Relaxed structures: MnNi2Al3

In MnNi2Al3, every Al atom was replaced by Mg, Ga or In. Each began in the structure of MnNi2Al3, and the atoms and the lattice relaxed within its symmetry.

MnNi2Al3 (P4/mmm), spin-polarized, relaxed in r2SCAN:
{"group": "P4/mmm", "cell": {"a": 2.815, "c": 9.407}, "sites": [["Al", "1d", 0.5, 0.5, 0.5], ["Al", "2h", 0.5, 0.5, 0.1866], ["Mn", "1a", 0, 0, 0], ["Ni", "2g", 0, 0, 0.3446]]}

MnNi2Mg3 (P4/mmm), spin-polarized, not the ground state, relaxed in PBEsol:
{"group": "P4/mmm", "cell": {"a": 2.906, "c": 10.316}, "sites": [["Mg", "1d", 0.5, 0.5, 0.5], ["Mg", "2h", 0.5, 0.5, 0.1889], ["Mn", "1a", 0, 0, 0], ["Ni", "2g", 0, 0, 0.3452]]}

MnNi2Mg3 (P4/mmm), spin-polarized, not the ground state, relaxed in HSE06 (doubtful):
{"group": "P4/mmm", "cell": {"a": 3.085, "c": 20.239}, "sites": [["Mg", "2h", 0.5, 0.5, 0.1009], ["Mg", "2h", 0.5, 0.5, 0.2479], ["Mg", "2h", 0.5, 0.5, 0.3951], ["Mn", "1a", 0, 0, 0], ["Mn", "1b", 0, 0, 0.5], ["Ni", "2g", 0, 0, 0.1721], ["Ni", "2g", 0, 0, 0.3221]]}

MnNi2Ga3 (P4/mmm), spin-polarized, not the ground state, relaxed in PBEsol:
{"group": "P4/mmm", "cell": {"a": 2.738, "c": 9.697}, "sites": [["Ga", "1d", 0.5, 0.5, 0.5], ["Ga", "2h", 0.5, 0.5, 0.1755], ["Mn", "1a", 0, 0, 0], ["Ni", "2g", 0, 0, 0.338]]}

MnNi2Ga3 (P4/mmm), spin-polarized, not the ground state, relaxed in HSE06:
{"group": "P4/mmm", "cell": {"a": 2.864, "c": 9.53}, "sites": [["Ga", "1d", 0.5, 0.5, 0.5], ["Ga", "2h", 0.5, 0.5, 0.193], ["Mn", "1a", 0, 0, 0], ["Ni", "2g", 0, 0, 0.3472]]}

MnNi2In3 (P4/mmm), spin-polarized, relaxed in HSE06:
{"group": "P4/mmm", "cell": {"a": 3.102, "c": 10.387}, "sites": [["In", "1d", 0.5, 0.5, 0.5], ["In", "2h", 0.5, 0.5, 0.1972], ["Mn", "1a", 0, 0, 0], ["Ni", "2g", 0, 0, 0.3496]]}

MnNi2Ga3 (P4/mmm), held on the lattice of MnNi2Al3, spin-polarized, relaxed in r2SCAN:
{"group": "P4/mmm", "cell": {"a": 2.815, "c": 9.407}, "sites": [["Ga", "1d", 0.5, 0.5, 0.5], ["Ga", "2h", 0.5, 0.5, 0.1853], ["Mn", "1a", 0, 0, 0], ["Ni", "2g", 0, 0, 0.3442]]}

MnNi2Ga3 (P4/mmm), held on the lattice of MnNi2Al3, spin-polarized, relaxed in PBEsol:
{"group": "P4/mmm", "cell": {"a": 2.801, "c": 9.183}, "sites": [["Ga", "1d", 0.5, 0.5, 0.5], ["Ga", "2h", 0.5, 0.5, 0.1767], ["Mn", "1a", 0, 0, 0], ["Ni", "2g", 0, 0, 0.3378]]}

MnNi2Ga3 (P4/mmm), held on the lattice of MnNi2Al3, spin-polarized, relaxed in HSE06:
{"group": "P4/mmm", "cell": {"a": 2.852, "c": 9.471}, "sites": [["Ga", "1d", 0.5, 0.5, 0.5], ["Ga", "2h", 0.5, 0.5, 0.1918], ["Mn", "1a", 0, 0, 0], ["Ni", "2g", 0, 0, 0.3466]]}
